Relaxed structures: NaLi5P2

Biaxial strain was applied to NaLi5P2 in the (0001) plane. Positive strain is tensile. The atoms and the rest of the lattice relaxed, so that the only stress is the imposed one.

NaLi5P2 (P3m1), relaxed in PBEsol (VASP):
{"group": "P3m1", "cell": {"a": 4.274, "c": 8.016}, "sites": [["Li", "1a", 0, 0, 0.0797], ["Li", "1b", "1/3", "2/3", 0.2138], ["Li", "1b", "1/3", "2/3", 0.7719], ["Li", "1c", "2/3", "1/3", 0.606], ["Li", "1c", "2/3", "1/3", 0.9211], ["Na", "1a", 0, 0, 0.4151], ["P", "1a", 0, 0, 0.7631], ["P", "1c", "2/3", "1/3", 0.2292]]}

NaLi5P2 (P3m1), -2% biaxial strain in the (0001) plane, relaxed in PBEsol (VASP):
{"group": "P3m1", "cell": {"a": 4.189, "c": 8.108}, "sites": [["Li", "1a", 0, 0, 0.0799], ["Li", "1b", "1/3", "2/3", 0.2109], ["Li", "1b", "1/3", "2/3", 0.7741], ["Li", "1c", "2/3", "1/3", 0.6134], ["Li", "1c", "2/3", "1/3", 0.9208], ["Na", "1a", 0, 0, 0.4146], ["P", "1a", 0, 0, 0.7622], ["P", "1c", "2/3", "1/3", 0.224]]}

NaLi5P2 (P3m1), -1% biaxial strain in the (0001) plane, relaxed in PBEsol (VASP):
{"group": "P3m1", "cell": {"a": 4.232, "c": 8.059}, "sites": [["Li", "1a", 0, 0, 0.0798], ["Li", "1b", "1/3", "2/3", 0.2124], ["Li", "1b", "1/3", "2/3", 0.773], ["Li", "1c", "2/3", "1/3", 0.6096], ["Li", "1c", "2/3", "1/3", 0.9209], ["Na", "1a", 0, 0, 0.4149], ["P", "1a", 0, 0, 0.7627], ["P", "1c", "2/3", "1/3", 0.2267]]}

NaLi5P2 (P3m1), +1% biaxial strain in the (0001) plane, relaxed in PBEsol (VASP):
{"group": "P3m1", "cell": {"a": 4.317, "c": 7.979}, "sites": [["Li", "1a", 0, 0, 0.0795], ["Li", "1b", "1/3", "2/3", 0.2152], ["Li", "1b", "1/3", "2/3", 0.7711], ["Li", "1c", "2/3", "1/3", 0.6026], ["Li", "1c", "2/3", "1/3", 0.9213], ["Na", "1a", 0, 0, 0.4154], ["P", "1a", 0, 0, 0.7635], ["P", "1c", "2/3", "1/3", 0.2315]]}

NaLi5P2 (P3m1), +2% biaxial strain in the (0001) plane, relaxed in PBEsol (VASP):
{"group": "P3m1", "cell": {"a": 4.36, "c": 7.948}, "sites": [["Li", "1a", 0, 0, 0.0792], ["Li", "1b", "1/3", "2/3", 0.2165], ["Li", "1b", "1/3", "2/3", 0.7703], ["Li", "1c", "2/3", "1/3", 0.5994], ["Li", "1c", "2/3", "1/3", 0.9216], ["Na", "1a", 0, 0, 0.4155], ["P", "1a", 0, 0, 0.7639], ["P", "1c", "2/3", "1/3", 0.2335]]}

NaLi5P2 (P3m1), +2% biaxial strain in the (0001) plane, other dimensions held, relaxed in PBEsol (VASP):
{"group": "P3m1", "cell": {"a": 4.36, "c": 8.016}, "sites": [["Li", "1a", 0, 0, 0.0789], ["Li", "1b", "1/3", "2/3", 0.216], ["Li", "1b", "1/3", "2/3", 0.7706], ["Li", "1c", "2/3", "1/3", 0.6021], ["Li", "1c", "2/3", "1/3", 0.9219], ["Na", "1a", 0, 0, 0.4151], ["P", "1a", 0, 0, 0.7634], ["P", "1c", "2/3", "1/3", 0.232]]}
